Relaxed structures: Ge2Si

Films of Ge2Si with (100) faces were cut to different thicknesses. Hydrogen caps every broken bond. Indices refer to the conventional cell of the ordered crystal (Pmn21). On the cubic axes of the simpler crystal in which Si and Ge aren't told apart, (100) is of the type {110}. The in-plane lattice was held at the bulk's, and all atoms relaxed.

Ge2Si (Pmn21), relaxed in LDA (GPAW):
{"group": "Pmn2_1", "cell": {"a": 3.928, "b": 11.791, "c": 5.537}, "sites": [["Ge", "2a", 0, 0.0864, 0.0065], ["Ge", "2a", 0, 0.4173, 0.9972], ["Ge", "2a", 0, 0.7462, 0.9966], ["Ge", "2a", 0, 0.915, 0.2506], ["Si", "2a", 0, 0.2529, 0.25], ["Si", "2a", 0, 0.582, 0.2492]]}

The (100) surface of Ge2Si (Pmn21), 3.9 Å film, hydrogen-capped, relaxed in LDA (GPAW):
24
Lattice="11.7913 0 0 0 5.5373 0 0 0 17.5229" pbc="T T F"
H 10.786 1.877 6.543
H 1.017 5.063 6.532
H 2.972 1.851 6.55
H 6.876 1.861 6.562
H 4.927 4.994 6.578
H 8.796 5.025 6.59
Ge 2.976 2.767 7.81
Ge 6.877 2.775 7.824
Ge 10.782 2.806 7.793
Ge 0.995 4.149 7.793
Si 4.922 4.122 7.806
Si 8.822 4.137 7.805
Ge 1.009 0.038 9.73
Ge 4.914 0.007 9.699
Si 2.969 1.368 9.718
Si 6.869 1.353 9.717
Ge 10.796 1.38 9.73
Ge 8.816 5.536 9.713
H 6.864 2.225 10.945
H 2.995 2.256 10.933
H 10.774 2.294 10.991
H 1.005 4.645 10.98
H 4.915 4.63 10.96
H 8.819 4.62 10.973

The (100) surface of Ge2Si (Pmn21), 5.9 Å film, hydrogen-capped, relaxed in LDA (GPAW):
30
Lattice="11.7913 0 0 0 5.5373 0 0 0 19.484" pbc="T T F"
H 10.775 1.88 6.527
H 1.03 5.059 6.525
H 2.991 1.844 6.558
H 6.868 1.86 6.56
H 4.93 5.005 6.595
H 8.78 5.036 6.596
Ge 2.983 2.763 7.818
Ge 6.875 2.771 7.827
Ge 10.777 2.808 7.78
Ge 0.998 4.143 7.787
Si 4.925 4.128 7.82
Si 8.816 4.141 7.808
Ge 1.007 0.025 9.742
Si 2.968 1.375 9.742
Si 6.871 1.365 9.742
Ge 10.795 1.396 9.742
Ge 4.916 5.527 9.742
Ge 8.815 5.518 9.742
Ge 2.983 2.763 11.666
Ge 6.875 2.771 11.657
Ge 10.777 2.808 11.704
Ge 0.998 4.143 11.697
Si 4.925 4.128 11.664
Si 8.816 4.141 11.676
H 2.991 1.844 12.926
H 6.868 1.86 12.923
H 4.93 5.005 12.889
H 8.78 5.036 12.888
H 10.775 1.88 12.957
H 1.03 5.059 12.959

The (100) surface of Ge2Si (Pmn21), 7.8 Å film, hydrogen-capped, relaxed in LDA (GPAW):
36
Lattice="11.7913 0 0 0 5.5373 0 0 0 21.445" pbc="T T F"
H 10.765 1.889 6.517
H 1.035 5.05 6.51
H 3.003 1.839 6.562
H 6.867 1.855 6.571
H 4.936 5.008 6.598
H 8.77 5.04 6.601
Ge 2.988 2.764 7.819
Ge 6.874 2.77 7.835
Ge 10.774 2.812 7.775
Ge 1.001 4.14 7.777
Si 4.927 4.13 7.823
Si 8.812 4.143 7.812
Ge 1.01 0.027 9.731
Si 2.971 1.379 9.747
Ge 10.795 1.395 9.736
Ge 4.917 5.526 9.75
Si 6.869 1.37 9.756
Ge 8.812 5.519 9.751
Ge 2.979 2.75 11.695
Ge 6.875 2.758 11.695
Ge 10.781 2.795 11.714
Si 4.922 4.138 11.689
Si 8.821 4.148 11.698
Ge 0.996 4.163 11.709
Ge 4.917 0.001 13.61
Si 2.98 1.374 13.633
Si 6.864 1.361 13.622
Ge 8.803 5.533 13.626
Ge 1.018 0.043 13.67
Ge 10.791 1.371 13.668
H 6.856 2.239 14.847
H 3.021 2.272 14.844
H 10.756 2.281 14.935
H 4.925 4.623 14.874
H 8.789 4.608 14.883
H 1.026 4.658 14.928
